Computed properties of ZrCuGeP (P4/nmm)

ZrCuGeP was derived from ZrCuSiP (P4/nmm) by replacing Si by Ge.

Method
We optimised the atoms and lattice with plane-wave r2SCAN in VASP, keeping the symmetry. For comparison we relaxed it with PBEsol (Quantum ESPRESSO) and the machine-learned potential PET-OMAD-S.

Computing times, on virtual CPUs of a shared Intel Xeon server
Method | k-points | One run
r2SCAN (VASP) | 11×11×4 | not given
r2SCAN (GPAW) | 11×11×4 | 1.8 min on 6 CPUs
PBEsol (Quantum ESPRESSO) | 11×11×4 | not given
MS0 (VASP) | 11×11×4 | not given
PET-OMAD-S | n/a | under 1 s on 1 CPU
One run is the wall time to compute the 8-atom cell from scratch, at fixed geometry with those k-points, plus any analysis of its bands, orbitals and charges, which differs between methods.

The formation energy's elemental references include orthorhombic P. The density of states is a broadened average over interpolated bands, and can be 20% or more from the value at the Fermi level itself. The k-mesh alone can make changes of about 3% in the density of states, so its trend here is hardly resolved.

Structure
The crystal is tetragonal, P4/nmm (No. 129, origin choice 1), with a = 3.636 Å, c = 9.499 Å. Its sites are Ge 2b (0, 0, 1/2); P 2c (0, 1/2, 0.167); Cu 2a (0, 0, 0); Zr 2c (1/2, 0, 0.267).

Properties
Method | Formation energy (eV/atom) | Volume per atom (Å³) | Bulk modulus (GPa) | Density of states within 0.4 eV of E_F (states/eV per atom)
r2SCAN | −0.758 | 15.70 | n/a | 0.16
PBEsol | −0.781 | 15.25 | n/a | 0.18
PET-OMAD-S | −0.787 | 15.27 | 132 | n/a

It has no band gap in r2SCAN.

Stability
At 0 K, PET-OMAD-S finds no imaginary vibration in a supercell of 32 atoms.